Sn2Ge3 (Imm2)

Sn2Ge3 was built from Sn2Si3 (Imm2; itself made from Si by substitution) by replacing Si by Ge.

r2SCAN: meta-GGA DFT, gave the structure
PBEsol: plane-wave DFT, relaxed for itself
SevenNet-l3i5: machine-learned potential, relaxed for itself

Computing times, on virtual CPUs of a shared AMD EPYC server
Method | k-points | One run
r2SCAN | 8×8×8 | 2.4 min on 2 CPUs
PBEsol | 8×8×8 | 2.9 min on 1 CPU
r2SCAN+rVV10 | 8×8×8 | 1.7 min on 2 CPUs
HSE06 | 8×8×8 | 1.7 min on 16 CPUs
SevenNet-l3i5 | n/a | under 1 s on 1 CPU
One run is the wall time to compute the 10-atom cell from scratch, at fixed geometry with those k-points, plus any analysis of its bands, orbitals and charges, which differs between methods.

The hardness isn't simulated, but is estimated as 0.151 times the shear modulus, by Teter's empirical rule. In tests on known covalent crystals, that was typically within 20% of the measured hardness, and at times 50% off. It leaves out the hardening of real samples by alloying, dopants and other defects. The density of states is a broadened average over interpolated bands, and can be 20% or more from the value at the Fermi level itself.

Property | r2SCAN | PBEsol | SevenNet-l3i5
Formation energy (eV/atom) | 0.061 | 0.052 | 0.026
Volume per atom (Å³) | 27.62 | 27.47 | 28.10
Bulk modulus (GPa) | n/a | 54 | 54
Vickers hardness estimate (GPa) | n/a | 4.6 | 2.4
Density of states within 0.4 eV of E_F (states/eV per atom) | 0.08 | 0.12 | n/a

It has no band gap in r2SCAN, and the states at the Fermi level are mainly Sn p and Ge p. It has none in HSE06 either.

At 0 K, r2SCAN finds no imaginary vibration at the zone centre. In r2SCAN it is unstable against its elements.

data_Sn2Ge3
_symmetry_space_group_name_H-M 'Imm2'
_symmetry_Int_Tables_number 44
_cell_length_a 4.26
_cell_length_b 4.275
_cell_length_c 30.336
_cell_angle_alpha 90
_cell_angle_beta 90
_cell_angle_gamma 90
loop_
_atom_site_label
_atom_site_fract_x
_atom_site_fract_y
_atom_site_fract_z
Ge1 0 0 0.1
Ge2 0.5 0 0.2472
Ge3 0 0 0.7027
Ge4 0 0 0.292
Ge5 0.5 0 0.4526
Ge6 0.5 0 0.0553
Sn1 0 0.5 0.1513
Sn2 0 0.5 0.3429
Sn3 0 0 0.9019
Sn4 0 0 0.504